Relaxed structures: Pt9Sn2Bi

One point defect at a time was put into Pt9Sn2Bi: Sn vacancy; Sn-on-Pt antisite (site 3 of 4); C interstitial. The perfect cell has 24 atoms. Its lattice was held, and the atoms relaxed.

Pt9Sn2Bi (P4/mmm), relaxed in r2SCAN:
{"group": "P4/mmm", "cell": {"a": 4.07, "c": 12.145}, "sites": [["Bi", "1c", 0.5, 0.5, 0], ["Pt", "1a", 0, 0, 0], ["Pt", "2e", 0, 0.5, 0.5], ["Pt", "2g", 0, 0, 0.336], ["Pt", "4i", 0, 0.5, 0.1755], ["Sn", "2h", 0.5, 0.5, 0.3377]]}

Pt9Sn2Bi (P4/mmm), relaxed in PBEsol:
{"group": "P4/mmm", "cell": {"a": 4.051, "c": 12.074}, "sites": [["Bi", "1c", 0.5, 0.5, 0], ["Pt", "1a", 0, 0, 0], ["Pt", "2e", 0, 0.5, 0.5], ["Pt", "2g", 0, 0, 0.336], ["Pt", "4i", 0, 0.5, 0.1751], ["Sn", "2h", 0.5, 0.5, 0.3374]]}

A neutral Sn vacancy in Pt9Sn2Bi (P4/mmm), 24-atom cell, relaxed in r2SCAN:
{"group": "I4mm", "cell": {"a": 5.756, "c": 24.29}, "sites": [["Bi", "2a", 0, 0, 0.0042], ["Bi", "2a", 0, 0, 0.5077], ["Pt", "4b", 0, 0.5, 0.1689], ["Pt", "4b", 0, 0.5, 0.3307], ["Pt", "4b", 0, 0.5, 0.4975], ["Pt", "8c", 0.2442, 0.2442, 0.0914], ["Pt", "8c", 0.2454, 0.2454, 0.2471], ["Pt", "8c", 0.2495, 0.2495, 0.9116], ["Sn", "2a", 0, 0, 0.3287], ["Sn", "2a", 0, 0, 0.6699], ["Sn", "2a", 0, 0, 0.826]]}

A neutral Sn vacancy in Pt9Sn2Bi (P4/mmm), 24-atom cell, relaxed in PBEsol:
{"group": "I4mm", "cell": {"a": 5.728, "c": 24.149}, "sites": [["Bi", "2a", 0, 0, 0.0031], ["Bi", "2a", 0, 0, 0.507], ["Pt", "4b", 0, 0.5, 0.1686], ["Pt", "4b", 0, 0.5, 0.331], ["Pt", "4b", 0, 0.5, 0.4986], ["Pt", "8c", 0.2437, 0.2437, 0.0911], ["Pt", "8c", 0.2451, 0.2451, 0.2469], ["Pt", "8c", 0.2496, 0.2496, 0.9122], ["Sn", "2a", 0, 0, 0.3289], ["Sn", "2a", 0, 0, 0.6694], ["Sn", "2a", 0, 0, 0.826]]}

A neutral Sn-on-Pt antisite (site 3 of 4) in Pt9Sn2Bi (P4/mmm), 24-atom cell, relaxed in r2SCAN:
{"group": "I4mm", "cell": {"a": 5.756, "c": 24.29}, "sites": [["Bi", "4b", 0, 0.5, 0.0011], ["Pt", "2a", 0, 0, 0.3314], ["Pt", "2a", 0, 0, 0.493], ["Pt", "2a", 0, 0, 0.6694], ["Pt", "2a", 0, 0, 0.8337], ["Pt", "2a", 0, 0, 0.9961], ["Pt", "8c", 0.2477, 0.2477, 0.75], ["Pt", "8c", 0.2493, 0.2493, 0.5894], ["Pt", "8c", 0.2497, 0.2497, 0.4113], ["Sn", "2a", 0, 0, 0.1716], ["Sn", "4b", 0, 0.5, 0.168], ["Sn", "4b", 0, 0.5, 0.332]]}

A neutral Sn-on-Pt antisite (site 3 of 4) in Pt9Sn2Bi (P4/mmm), 24-atom cell, relaxed in PBEsol:
{"group": "I4mm", "cell": {"a": 5.728, "c": 24.149}, "sites": [["Bi", "4b", 0, 0.5, 0.0004], ["Pt", "2a", 0, 0, 0.3315], ["Pt", "2a", 0, 0, 0.4942], ["Pt", "2a", 0, 0, 0.6689], ["Pt", "2a", 0, 0, 0.8344], ["Pt", "2a", 0, 0, 0.9978], ["Pt", "8c", 0.247, 0.247, 0.7503], ["Pt", "8c", 0.2481, 0.2481, 0.5882], ["Pt", "8c", 0.2496, 0.2496, 0.4119], ["Sn", "2a", 0, 0, 0.1707], ["Sn", "4b", 0, 0.5, 0.168], ["Sn", "4b", 0, 0.5, 0.332]]}

A neutral C interstitial in Pt9Sn2Bi (P4/mmm), 24-atom cell, relaxed in r2SCAN:
25
Lattice="-4.07 4.07 0 -4.07 -4.07 0 4.07 0 12.1449" pbc="T T T"
Bi -2.115 -2.042 0.031
Bi -6.085 -1.81 0.029
Pt -0.161 -0.023 0.233
Pt -3.997 0.297 0.196
Pt -4.123 -1.983 2.133
Pt -2.115 0.047 2.147
Pt -6.152 0.064 2.19
Pt -4.111 2.117 2.234
Pt -4.08 0.05 4.049
Sn -2.096 -1.964 4.056
Pt -0.171 0.041 4.063
Sn -2.104 2.043 4.06
Pt -2.133 -4.023 5.773
Pt -0.089 2.065 5.926
Pt -0.032 -2.027 6.052
Pt -2.143 -0.028 6.103
Pt 0.166 0.049 7.825
Pt -4.511 -0.046 7.863
Sn -2.112 -1.962 7.977
Sn -1.982 1.844 7.987
C 0.473 -0.962 9.582
Pt 0.1 2.327 9.926
Pt -1.311 -0.271 10.029
Pt -3.596 1.172 10.016
Pt 1.982 0.136 10.222

A neutral C interstitial in Pt9Sn2Bi (P4/mmm), 24-atom cell, relaxed in PBEsol:
25
Lattice="-4.0505 4.0505 0 -4.0505 -4.0505 0 4.0505 0 12.0743" pbc="T T T"
Bi -2.098 -2.04 0.016
Bi -6.05 -1.81 0.016
Pt -0.163 -0.018 0.239
Pt -3.976 0.261 0.202
Pt -4.098 -1.972 2.121
Pt -2.1 0.047 2.134
Pt -6.117 0.063 2.173
Pt -4.084 2.102 2.205
Sn -2.077 -1.957 4.031
Pt -4.054 0.048 4.025
Pt -0.153 0.039 4.033
Sn -2.084 2.031 4.036
Pt -2.112 -4.011 5.745
Pt -0.071 2.048 5.896
Pt -0.029 -2.02 6.005
Pt -2.111 -0.023 6.064
Pt -4.453 -0.053 7.796
Pt 0.187 0.037 7.784
Sn -2.09 -1.947 7.95
Sn -1.98 1.842 7.953
C 0.419 -0.961 9.551
Pt 0.08 2.327 9.899
Pt 0.413 -2.883 9.966
Pt -1.341 -0.203 9.966
Pt 1.946 0.137 10.135
